Relaxed structures: CdZnS2

In CdZnS2, one S atom in 18 (next to 1 Cd and 3 Zn) was replaced by Se, Br or Te. All runs used one cell of 36 atoms, in which the atoms and the lattice relaxed.

Se substituting for S (next to 1 Cd and 3 Zn) in CdZnS2 (P3m1), 1 in 18, relaxed in r2SCAN (VASP):
{"group": "R3m", "cell": {"a": 11.933, "c": 19.774}, "sites": [["Cd", "3a", 0, 0, 0.2807], ["Cd", "3a", 0, 0, 0.6086], ["Cd", "3a", 0, 0, 0.9427], ["Cd", "18c", 0.0001, 0.333, 0.2752], ["S", "3a", 0, 0, 0.4802], ["S", "3a", 0, 0, 0.8137], ["S", "9b", 0.2211, 0.4422, 0.9944], ["S", "9b", 0.2217, 0.4434, 0.6592], ["S", "9b", 0.2221, 0.1111, 0.6596], ["S", "18c", 0.0018, 0.3337, 0.4803], ["Se", "3a", 0, 0, 0.1481], ["Zn", "9b", 0.2185, 0.437, 0.7768], ["Zn", "9b", 0.2217, 0.1108, 0.7773], ["Zn", "9b", 0.2219, 0.4437, 0.1118]]}

Se substituting for S (next to 1 Cd and 3 Zn) in CdZnS2 (P3m1), 1 in 18, relaxed in PBEsol (VASP):
{"group": "R3m", "cell": {"a": 11.851, "c": 19.626}, "sites": [["Cd", "3a", 0, 0, 0.2753], ["Cd", "3a", 0, 0, 0.6095], ["Cd", "3a", 0, 0, 0.947], ["Cd", "18c", 0.0003, 0.3341, 0.6085], ["S", "3a", 0, 0, 0.147], ["S", "3a", 0, 0, 0.4806], ["S", "9b", 0.2212, 0.4424, 0.6608], ["S", "9b", 0.2216, 0.4432, 0.3255], ["S", "9b", 0.222, 0.111, 0.3264], ["S", "18c", 0.0016, 0.3335, 0.147], ["Se", "3a", 0, 0, 0.8144], ["Zn", "9b", 0.2183, 0.4366, 0.4433], ["Zn", "9b", 0.2218, 0.1109, 0.4446], ["Zn", "9b", 0.222, 0.4439, 0.7785]]}

Se substituting for S (next to 1 Cd and 3 Zn) in CdZnS2 (P3m1), 1 in 18, relaxed in LDA (CP2K):
{"group": "R3m", "cell": {"a": 11.741, "c": 19.529}, "sites": [["Cd", "3a", 0, 0, 0.275], ["Cd", "3a", 0, 0, 0.6092], ["Cd", "3a", 0, 0, 0.946], ["Cd", "18c", 0.0004, 0.3341, 0.6082], ["S", "3a", 0, 0, 0.1467], ["S", "3a", 0, 0, 0.4804], ["S", "9b", 0.2213, 0.4425, 0.6612], ["S", "9b", 0.2216, 0.4431, 0.3261], ["S", "9b", 0.222, 0.111, 0.3269], ["S", "18c", 0.0016, 0.3335, 0.1468], ["Se", "3a", 0, 0, 0.8142], ["Zn", "9b", 0.2182, 0.4364, 0.4434], ["Zn", "9b", 0.2217, 0.1109, 0.4447], ["Zn", "9b", 0.222, 0.444, 0.7785]]}

Br substituting for S (next to 1 Cd and 3 Zn) in CdZnS2 (P3m1), 1 in 18, relaxed in r2SCAN (VASP):
{"group": "R3m", "cell": {"a": 12.035, "c": 19.873}, "sites": [["Br", "3a", 0, 0, 0.8169], ["Cd", "3a", 0, 0, 0.2733], ["Cd", "3a", 0, 0, 0.6103], ["Cd", "3a", 0, 0, 0.9585], ["Cd", "18c", 0.0005, 0.3303, 0.2754], ["S", "3a", 0, 0, 0.1443], ["S", "3a", 0, 0, 0.4817], ["S", "9b", 0.219, 0.4381, 0.6588], ["S", "9b", 0.2202, 0.1101, 0.3268], ["S", "9b", 0.222, 0.4439, 0.3269], ["S", "18c", 0.0008, 0.3371, 0.8137], ["Zn", "9b", 0.2058, 0.4115, 0.4413], ["Zn", "9b", 0.2192, 0.1096, 0.4446], ["Zn", "9b", 0.2221, 0.1111, 0.1097]]}

Br substituting for S (next to 1 Cd and 3 Zn) in CdZnS2 (P3m1), 1 in 18, relaxed in PBEsol (VASP):
{"group": "R3m", "cell": {"a": 11.953, "c": 19.683}, "sites": [["Br", "3a", 0, 0, 0.8162], ["Cd", "3a", 0, 0, 0.2738], ["Cd", "3a", 0, 0, 0.6092], ["Cd", "3a", 0, 0, 0.9582], ["Cd", "18c", 0.0002, 0.3306, 0.2754], ["S", "3a", 0, 0, 0.1451], ["S", "3a", 0, 0, 0.4808], ["S", "9b", 0.2191, 0.4382, 0.659], ["S", "9b", 0.2205, 0.1102, 0.3264], ["S", "9b", 0.2221, 0.4442, 0.326], ["S", "18c", 0.0011, 0.3371, 0.8138], ["Zn", "9b", 0.2069, 0.4138, 0.4413], ["Zn", "9b", 0.2206, 0.1103, 0.4449], ["Zn", "9b", 0.222, 0.111, 0.1109]]}

Br substituting for S (next to 1 Cd and 3 Zn) in CdZnS2 (P3m1), 1 in 18, relaxed in LDA (CP2K):
{"group": "R3m", "cell": {"a": 11.838, "c": 19.596}, "sites": [["Br", "3a", 0, 0, 0.851], ["Cd", "3a", 0, 0, 0.0577], ["Cd", "3a", 0, 0, 0.3931], ["Cd", "3a", 0, 0, 0.7094], ["Cd", "18c", 0.0031, 0.3362, 0.0583], ["S", "3a", 0, 0, 0.186], ["S", "3a", 0, 0, 0.5219], ["S", "9b", 0.1047, 0.5524, 0.3405], ["S", "9b", 0.1102, 0.2204, 0.3395], ["S", "9b", 0.1108, 0.5554, 0.6734], ["S", "18c", 0.0039, 0.3346, 0.1865], ["Zn", "9b", 0.0816, 0.5408, 0.5584], ["Zn", "9b", 0.1103, 0.2206, 0.2216], ["Zn", "9b", 0.1109, 0.2219, 0.5559]]}

Te substituting for S (next to 1 Cd and 3 Zn) in CdZnS2 (P3m1), 1 in 18, relaxed in r2SCAN (VASP):
{"group": "R3m", "cell": {"a": 11.991, "c": 19.838}, "sites": [["Cd", "3a", 0, 0, 0.2895], ["Cd", "3a", 0, 0, 0.6086], ["Cd", "3a", 0, 0, 0.9432], ["Cd", "18c", 0.0002, 0.3324, 0.2747], ["S", "3a", 0, 0, 0.4802], ["S", "3a", 0, 0, 0.8134], ["S", "9b", 0.2194, 0.4387, 0.9959], ["S", "9b", 0.2209, 0.4418, 0.6577], ["S", "9b", 0.2222, 0.4444, 0.3254], ["S", "18c", 0.0044, 0.3344, 0.4801], ["Te", "3a", 0, 0, 0.1504], ["Zn", "9b", 0.2134, 0.4268, 0.775], ["Zn", "9b", 0.2212, 0.1106, 0.7766], ["Zn", "9b", 0.2215, 0.4429, 0.1127]]}

Te substituting for S (next to 1 Cd and 3 Zn) in CdZnS2 (P3m1), 1 in 18, relaxed in PBEsol (VASP):
{"group": "R3m", "cell": {"a": 11.905, "c": 19.687}, "sites": [["Cd", "3a", 0, 0, 0.2887], ["Cd", "3a", 0, 0, 0.6086], ["Cd", "3a", 0, 0, 0.9435], ["Cd", "18c", 0.0009, 0.3324, 0.2747], ["S", "3a", 0, 0, 0.4803], ["S", "3a", 0, 0, 0.814], ["S", "9b", 0.2195, 0.439, 0.9955], ["S", "9b", 0.2208, 0.4415, 0.6572], ["S", "9b", 0.222, 0.111, 0.6592], ["S", "18c", 0.004, 0.3341, 0.4802], ["Te", "3a", 0, 0, 0.1497], ["Zn", "9b", 0.2133, 0.4265, 0.7745], ["Zn", "9b", 0.2213, 0.1106, 0.7776], ["Zn", "9b", 0.2215, 0.4429, 0.1126]]}

Te substituting for S (next to 1 Cd and 3 Zn) in CdZnS2 (P3m1), 1 in 18, relaxed in LDA (CP2K):
{"group": "R3m", "cell": {"a": 11.797, "c": 19.589}, "sites": [["Cd", "3a", 0, 0, 0.2749], ["Cd", "3a", 0, 0, 0.6099], ["Cd", "3a", 0, 0, 0.9547], ["Cd", "18c", 0.0009, 0.3324, 0.9411], ["S", "3a", 0, 0, 0.1466], ["S", "3a", 0, 0, 0.4804], ["S", "9b", 0.2195, 0.439, 0.6627], ["S", "9b", 0.2207, 0.4414, 0.3244], ["S", "9b", 0.2219, 0.111, 0.3264], ["S", "18c", 0.0041, 0.3341, 0.1466], ["Te", "3a", 0, 0, 0.8161], ["Zn", "9b", 0.213, 0.4261, 0.4413], ["Zn", "9b", 0.2212, 0.1106, 0.4443], ["Zn", "9b", 0.2215, 0.4431, 0.7794]]}
